Relaxed structures: Hf2Zr2S5Te3

One point defect at a time was put into Hf2Zr2S5Te3: S vacancy (site 2 of 5); Te-on-S antisite (site 4 of 5); Te vacancy (site 3 of 3). The perfect cell has 24 atoms. Its lattice was held, and the atoms relaxed.

Hf2Zr2S5Te3 (P1), relaxed in r2SCAN+D3(BJ) (our DFT code):
24
Lattice="-1.6526 -3.7677 6.2998 -1.6526 3.7677 6.2998 -11.4218 1.8838 -6.3129" pbc="T T T"
S -11.234 1.884 -1.774
Te -4.762 1.883 -0.109
S -8.129 0 0.126
Te -11.612 0 1.501
Hf -7.144 1.884 1.505
Te -11.612 3.768 1.501
S -1.939 0 1.73
Te -5.591 0 3.035
Te -5.591 3.767 3.035
Zr -0.912 -1.883 3.181
Zr -0.912 1.884 3.181
S -8.944 -1.884 3.287
S -8.944 1.883 3.287
S -12.887 1.884 4.526
Hf -7.965 0 4.663
Hf -7.965 3.767 4.663
S -2.825 -1.883 4.897
S -2.825 1.884 4.897
Zr -1.754 0 6.24
Te -6.414 1.883 6.191
Zr -1.754 3.768 6.24
S -9.781 0 6.426
Hf -8.796 1.884 7.805
S -3.592 0 8.03

Hf2Zr2S5Te3 (started in P1), relaxed in rVV10 (our DFT code) (doubtful: it relaxed to a cell whose proportions differ from the given one's by over 8%):
{"group": "Cm", "cell": {"a": 26.083, "b": 3.802, "c": 6.571, "beta": 104.39}, "sites": [["Hf", "2a", 0.2416, 0, 0.2436], ["Hf", "2a", 0.2418, 0.5, 0.7425], ["S", "2a", 0.0536, 0, 0.386], ["S", "2a", 0.1894, 0.5, 0.3583], ["S", "2a", 0.19, 0, 0.8577], ["S", "2a", 0.4402, 0, 0.1039], ["S", "2a", 0.4425, 0.5, 0.6108], ["Te", "2a", 0.0723, 0.5, 0.9038], ["Te", "2a", 0.318, 0.5, 0.1521], ["Te", "2a", 0.3182, 0, 0.6514], ["Zr", "2a", 0.4952, 0.5, 0.0005], ["Zr", "2a", 0.4972, 0, 0.4894]]}

Hf2Zr2S5Te3 (P1), relaxed in rev-vdW-DF2 (CP2K):
24
Lattice="-1.6471 -3.7541 6.2733 -1.6471 3.7541 6.2733 -11.3246 1.877 -6.2708" pbc="T T T"
S -11.116 1.877 -1.745
Te -4.69 1.877 -0.091
S -8.095 -0.001 0.125
Te -11.485 0 1.517
Hf -7.099 1.876 1.505
Te -11.485 3.754 1.517
S -1.953 0 1.718
Te -5.517 0 3.036
Te -5.517 3.754 3.036
Zr -0.908 -1.877 3.171
Zr -0.908 1.877 3.171
S -8.903 -1.877 3.279
S -8.903 1.877 3.279
S -12.763 1.877 4.528
Hf -7.913 0 4.651
Hf -7.913 3.754 4.651
S -2.838 -1.877 4.867
S -2.838 1.877 4.867
Zr -1.754 0.001 6.208
Te -6.337 1.877 6.182
Zr -1.754 3.755 6.208
S -9.742 -0.001 6.399
Hf -8.746 1.876 7.779
S -3.6 0 7.991

A neutral S vacancy (site 2 of 5) in Hf2Zr2S5Te3 (P1), 24-atom cell, relaxed in r2SCAN+D3(BJ) (our DFT code):
23
Lattice="-1.6526 -3.7677 6.2998 -1.6526 3.7677 6.2998 -11.4218 1.8838 -6.3129" pbc="T T T"
Te -4.747 1.881 -0.11
S -8.117 0.002 0.124
Te -11.623 0.021 1.501
Hf -7.127 1.883 1.508
Te -11.623 3.746 1.501
S -1.902 0 1.759
Te -5.578 -0.001 3.033
Te -5.581 3.769 3.036
S -8.933 -1.883 3.287
S -8.932 1.883 3.286
S -12.875 1.884 4.505
Hf -7.946 0 4.664
Hf -7.952 3.768 4.663
S -2.797 -1.879 4.896
S -2.798 1.879 4.896
Te -6.403 1.887 6.191
Zr -1.855 0 6.293
Zr -1.738 3.768 6.257
S -9.768 -0.002 6.424
Hf -8.785 1.884 7.805
S -3.651 0 8.028
Zr -2.622 -1.82 9.442
Zr -2.622 1.82 9.442

A neutral S vacancy (site 2 of 5) in Hf2Zr2S5Te3 (P1), 24-atom cell, relaxed in rVV10 (our DFT code) (doubtful: it relaxed to a cell whose proportions differ from the given one's by over 8%):
23
Lattice="-1.6664 -3.8025 6.3562 -1.6664 3.8025 6.3562 -11.398 1.9012 -6.3381" pbc="T T T"
Te -4.715 1.896 -0.089
S -8.145 0.002 0.141
Te -11.582 0.019 1.55
Hf -7.138 1.9 1.537
Te -11.581 3.783 1.549
S -1.902 0 1.798
Te -5.553 -0.002 3.082
Te -5.557 3.804 3.087
S -8.966 -1.901 3.333
S -8.964 1.9 3.331
S -12.843 1.901 4.581
Hf -7.965 0 4.722
Hf -7.975 3.802 4.721
S -2.808 -1.88 4.934
S -2.809 1.881 4.934
Te -6.385 1.906 6.268
Zr -1.736 3.803 6.3
Zr -1.872 0 6.376
S -9.807 -0.003 6.497
Hf -8.812 1.902 7.89
S -3.71 0 8.09
Zr -2.642 -1.804 9.501
Zr -2.642 1.804 9.501

A neutral S vacancy (site 2 of 5) in Hf2Zr2S5Te3 (P1), 24-atom cell, relaxed in rev-vdW-DF2 (CP2K):
23
Lattice="-1.6471 -3.7541 6.2733 -1.6471 3.7541 6.2733 -11.3246 1.877 -6.2708" pbc="T T T"
Te -4.676 1.874 -0.091
S -8.083 0.002 0.126
Te -11.495 0.017 1.508
Hf -7.083 1.878 1.51
Te -11.495 3.734 1.507
S -1.911 -0.001 1.766
Te -5.504 0 3.037
Te -5.507 3.756 3.041
S -8.892 -1.875 3.28
S -8.894 1.878 3.279
S -12.744 1.875 4.514
Hf -7.896 0.002 4.652
Hf -7.903 3.756 4.652
S -2.81 -1.867 4.861
S -2.811 1.864 4.861
Te -6.325 1.882 6.184
Zr -1.74 3.753 6.219
Zr -1.851 -0.001 6.277
S -9.727 0 6.399
Hf -8.735 1.879 7.78
S -3.665 -0.001 7.993
Zr -2.602 -1.793 9.395
Zr -2.601 1.791 9.395

A neutral Te-on-S antisite (site 4 of 5) in Hf2Zr2S5Te3 (P1), 24-atom cell, relaxed in r2SCAN+D3(BJ) (our DFT code):
24
Lattice="-1.6526 -3.7677 6.2998 -1.6526 3.7677 6.2998 -11.4218 1.8838 -6.3129" pbc="T T T"
Zr -12.207 0 -3.142
S -11.169 1.881 -1.748
Te -4.827 1.884 -0.093
S -8.174 -0.015 0.102
Te -11.555 -0.002 1.512
Hf -7.241 1.883 1.478
Te -11.504 3.769 1.531
S -1.867 -0.002 1.753
Te -5.645 0.027 3.004
Te -5.645 3.741 3.004
Zr -0.857 1.884 3.191
S -8.966 -1.883 3.282
S -8.992 1.884 3.294
S -12.823 1.886 4.552
Hf -7.992 -0.001 4.655
Hf -7.992 3.77 4.656
Te -3.166 -1.883 4.801
S -2.752 1.883 4.91
Te -6.436 1.884 6.186
Zr -1.66 0.043 6.287
Zr -1.662 3.725 6.286
S -9.827 0.016 6.402
Hf -8.825 1.885 7.797
S -3.519 0.001 8.052

A neutral Te-on-S antisite (site 4 of 5) in Hf2Zr2S5Te3 (P1), 24-atom cell, relaxed in rVV10 (our DFT code) (doubtful: it relaxed to a cell whose proportions differ from the given one's by over 8%):
24
Lattice="-1.6664 -3.8025 6.3562 -1.6664 3.8025 6.3562 -11.398 1.9012 -6.3381" pbc="T T T"
Zr -12.179 0 -3.132
S -11.134 1.901 -1.731
Te -4.797 1.901 -0.066
S -8.198 -0.019 0.114
Hf -7.263 1.9 1.5
Te -11.52 -0.001 1.559
Te -11.464 3.805 1.576
S -1.887 -0.002 1.767
Te -5.62 0.033 3.047
Te -5.621 3.769 3.047
Zr -0.866 1.902 3.217
S -8.989 -1.901 3.327
S -9.02 1.9 3.342
S -12.802 1.903 4.626
Hf -8.003 -0.003 4.713
Hf -8.004 3.805 4.714
Te -3.197 -1.9 4.838
S -2.786 1.901 4.95
Zr -1.677 0.048 6.343
Te -6.409 1.901 6.263
Zr -1.681 3.754 6.341
S -9.863 0.018 6.47
Hf -8.842 1.902 7.882
S -3.552 0.003 8.122

A neutral Te-on-S antisite (site 4 of 5) in Hf2Zr2S5Te3 (P1), 24-atom cell, relaxed in rev-vdW-DF2 (CP2K):
24
Lattice="-1.6471 -3.7541 6.2733 -1.6471 3.7541 6.2733 -11.3246 1.877 -6.2708" pbc="T T T"
Zr -12.093 0 -3.108
S -11.042 1.879 -1.719
Te -4.768 1.876 -0.066
S -8.149 -0.02 0.097
Te -11.424 -0.002 1.531
Hf -7.222 1.877 1.471
Te -11.369 3.757 1.546
S -1.874 -0.003 1.74
Te -5.583 0.034 2.999
Te -5.584 3.719 2.999
Zr -0.851 1.878 3.179
S -8.927 -1.877 3.276
S -8.959 1.875 3.293
Hf -7.941 -0.004 4.646
S -12.691 1.876 4.554
Hf -7.942 3.755 4.645
Te -3.165 -1.876 4.77
S -2.763 1.876 4.88
Te -6.358 1.876 6.179
Zr -1.65 0.05 6.258
Zr -1.653 3.704 6.257
S -9.794 0.02 6.37
Hf -8.778 1.879 7.773
S -3.52 0.004 8.013

A neutral Te vacancy (site 3 of 3) in Hf2Zr2S5Te3 (P1), 24-atom cell, relaxed in r2SCAN+D3(BJ) (our DFT code):
23
Lattice="-1.6526 -3.7677 6.2998 -1.6526 3.7677 6.2998 -11.4218 1.8838 -6.3129" pbc="T T T"
S -11.25 1.879 -1.778
Hf -6.329 0.007 -1.636
S -8.111 -0.012 0.136
Te -11.618 -0.001 1.502
Hf -7.159 1.884 1.483
Te -11.626 3.768 1.504
S -1.955 0.007 1.724
Te -5.579 0.016 3.041
Te -5.578 3.752 3.041
Zr -0.938 -1.884 3.175
Zr -0.925 1.884 3.178
S -8.915 -1.884 3.284
S -8.901 1.884 3.298
S -12.903 1.888 4.521
Hf -7.982 -0.007 4.664
S -2.843 -1.884 4.901
S -2.834 1.884 4.898
Zr -1.765 -0.002 6.239
Te -6.394 1.884 6.178
Zr -1.766 3.769 6.239
S -9.765 0.013 6.436
Hf -8.757 1.884 7.814
S -3.607 -0.007 8.024

A neutral Te vacancy (site 3 of 3) in Hf2Zr2S5Te3 (P1), 24-atom cell, relaxed in rVV10 (our DFT code) (doubtful: it relaxed to a cell whose proportions differ from the given one's by over 8%):
23
Lattice="-1.6664 -3.8025 6.3562 -1.6664 3.8025 6.3562 -11.398 1.9012 -6.3381" pbc="T T T"
S -11.217 1.896 -1.765
S -8.121 0 0.152
Te -11.581 -0.002 1.543
Hf -7.169 1.902 1.538
Te -11.589 3.803 1.544
S -1.976 0.006 1.735
Te -5.547 0.014 3.091
Te -5.547 3.79 3.091
Zr -0.94 -1.902 3.203
Zr -0.93 1.9 3.203
S -8.934 -1.9 3.349
S -8.935 1.902 3.342
S -12.883 1.905 4.592
Hf -7.991 0.015 4.714
Hf -7.991 3.788 4.714
S -2.877 -1.902 4.937
S -2.868 1.901 4.934
Zr -1.788 -0.003 6.288
Te -6.37 1.902 6.262
Zr -1.789 3.804 6.287
S -9.789 0.002 6.508
Hf -8.777 1.902 7.902
S -3.642 -0.007 8.092

A neutral Te vacancy (site 3 of 3) in Hf2Zr2S5Te3 (P1), 24-atom cell, relaxed in rev-vdW-DF2 (CP2K):
23
Lattice="-1.6471 -3.7541 6.2733 -1.6471 3.7541 6.2733 -11.3246 1.877 -6.2708" pbc="T T T"
S -11.127 1.874 -1.746
Hf -6.274 0.009 -1.618
S -8.088 -0.017 0.131
Te -11.487 0 1.52
Hf -7.114 1.875 1.478
Te -11.494 3.755 1.519
S -1.962 0.006 1.715
Te -5.508 0.014 3.035
Te -5.507 3.738 3.033
Zr -0.926 -1.877 3.169
Zr -0.918 1.877 3.169
S -8.882 -1.877 3.272
S -8.851 1.877 3.294
S -12.774 1.881 4.527
Hf -7.925 -0.009 4.658
S -2.85 -1.877 4.872
S -2.843 1.878 4.87
Zr -1.763 -0.001 6.209
Te -6.319 1.876 6.171
Zr -1.763 3.757 6.209
S -9.737 0.015 6.406
Hf -8.716 1.877 7.787
S -3.609 -0.005 7.989
